Relaxed structures: PbCdS2

Hydrostatic pressure was applied to PbCdS2. The atoms and the lattice relaxed at each pressure.

PbCdS2 (P3m1), at 0.5 GPa, relaxed in r2SCAN (VASP):
{"group": "P3m1", "cell": {"a": 4.179, "c": 7.831}, "sites": [["Cd", "1a", 0, 0, 0.0036], ["Pb", "1b", "1/3", "2/3", 0.5084], ["S", "1a", 0, 0, 0.3366], ["S", "1b", "1/3", "2/3", 0.9054]]}

PbCdS2 (P3m1), at 0.5 GPa, relaxed in PBEsol (VASP):
{"group": "P3m1", "cell": {"a": 4.148, "c": 7.729}, "sites": [["Cd", "1a", 0, 0, 0.0037], ["Pb", "1b", "1/3", "2/3", 0.5098], ["S", "1a", 0, 0, 0.3364], ["S", "1b", "1/3", "2/3", 0.9042]]}
